Computed properties of PbGeSi7C (Pm)

PbGeSi7C was built from Sn2Si7C (R3m; itself made from Si by substitution) by replacing Sn by Ge, then replacing 50% of the Ge by Pb in an ordered pattern.

How was it computed?
We optimised the atoms and lattice with plane-wave r2SCAN in VASP, keeping the symmetry. For comparison we relaxed it with the machine-learned potential PET-MAD-S 1.6.

Computing times, on virtual CPUs of a shared Intel Xeon server
Method | k-points | One run
r2SCAN (VASP) | 9×5×2 | not given
r2SCAN (GPAW) | 9×5×2 | 13 min on 8 CPUs
MS0 (VASP) | 9×5×2 | not given
HSE06 (VASP) | 10×6×2 | not given
PET-MAD-S 1.6 | n/a | under 1 s on 1 CPU
One run is the wall time to compute the 20-atom cell from scratch, at fixed geometry with those k-points, plus any analysis of its bands, orbitals and charges, which differs between methods. HSE06 (VASP) takes its exact exchange from every second k-point along each axis.

The formation energy's elemental references include diamond-cubic C.

What does the calculation predict?
Formation energy (eV/atom): r2SCAN gives 0.285, PET-MAD-S 1.6 gives 0.291
Volume per atom (Å³): r2SCAN gives 20.00, PET-MAD-S 1.6 gives 20.08
Bulk modulus (GPa): PET-MAD-S 1.6 gives 83

It has no band gap in r2SCAN. It has none in HSE06 either. The tight-binding model GFN1-xTB has no result, as it failed a test of convergence.

What is known of its stability?
At 0 K, PET-MAD-S 1.6 finds no imaginary vibration at the zone centre. In r2SCAN it is unstable against its elements.

Where are the atoms?
The crystal is monoclinic (Pm). Its primitive cell in extended XYZ format, in Å:
20
Lattice="3.8215 0 0 0 -6.6643 0.0046 0 2.2323 -15.71" pbc="T T T"
C 0 0.213 -11.959
C 1.911 -3.518 -11.957
Si 0 -4.327 -1.26
Si 1.911 -1.236 -1.301
Si 1.911 -5.492 -5.653
Si 0 -2.278 -5.545
Si 0 0 -4.983
Si 1.911 -3.342 -4.672
Si 0 -4.436 -8.886
Si 1.911 -1.103 -8.576
Si 1.911 -5.491 -8.012
Si 0 -2.282 -7.912
Si 1.911 1.113 -14.709
Si 0 -2.185 -14.613
Si 0 0.058 -13.83
Si 1.911 -3.356 -13.848
Pb 0 0.043 -2.38
Pb 1.911 -1.081 -11.239
Ge 1.911 -3.354 -2.235
Ge 0 -4.48 -11.337